Relaxed structures: VO2

In VO2, a fraction x of the V atoms was replaced by Ti. Every composition used one cell of 12 atoms with 4 of these sites, and the atoms and the lattice relaxed.

VO2 (P42/mnm), spin-polarized, relaxed in r2SCAN (VASP):
{"group": "P4_2/mnm", "cell": {"a": 4.545, "c": 2.836}, "sites": [["O", "4g", 0.1998, 0.8002, 0], ["V", "2b", 0, 0, 0.5]]}

TiV3O8 (Immm), spin-polarized, relaxed in r2SCAN (VASP):
{"group": "Immm", "cell": {"a": 5.757, "b": 6.427, "c": 6.455}, "sites": [["O", "4i", 0, 0, 0.1957], ["O", "4j", 0, 0.5, 0.3014], ["O", "8n", 0.2443, 0.301, 0], ["Ti", "2c", 0, 0, 0.5], ["V", "2d", 0, 0.5, 0], ["V", "4e", 0.2486, 0.5, 0.5]]}

TiV3O8 (Immm), spin-polarized, relaxed in PBEsol (VASP):
{"group": "Immm", "cell": {"a": 5.69, "b": 6.42, "c": 6.458}, "sites": [["O", "4i", 0, 0, 0.1947], ["O", "4j", 0, 0.5, 0.2995], ["O", "8n", 0.2449, 0.2993, 0], ["Ti", "2c", 0, 0, 0.5], ["V", "2d", 0, 0.5, 0], ["V", "4e", 0.2466, 0.5, 0.5]]}

TiVO4 (I41md), spin-polarized, relaxed in r2SCAN (VASP):
{"group": "I4_1md", "cell": {"a": 6.448, "c": 5.859}, "sites": [["O", "8b", 0, 0.2986, 0.7617], ["O", "8b", 0, 0.3028, 0.2523], ["Ti", "4a", 0, 0, 0.2361], ["V", "4a", 0, 0, 0.7359]]}

Ti3VO8 (Immm), spin-polarized, relaxed in r2SCAN (VASP):
{"group": "Immm", "cell": {"a": 5.922, "b": 6.443, "c": 6.475}, "sites": [["O", "4g", 0, 0.2974, 0], ["O", "4h", 0, 0.1949, 0.5], ["O", "8m", 0.2499, 0.5, 0.3036], ["Ti", "2b", 0, 0.5, 0.5], ["Ti", "4f", 0.248, 0, 0.5], ["V", "2a", 0, 0, 0]]}

TiO2 (P42/mnm), relaxed in r2SCAN (VASP):
{"group": "P4_2/mnm", "cell": {"a": 4.602, "c": 2.961}, "sites": [["O", "4g", 0.1955, 0.8045, 0], ["Ti", "2b", 0, 0, 0.5]]}
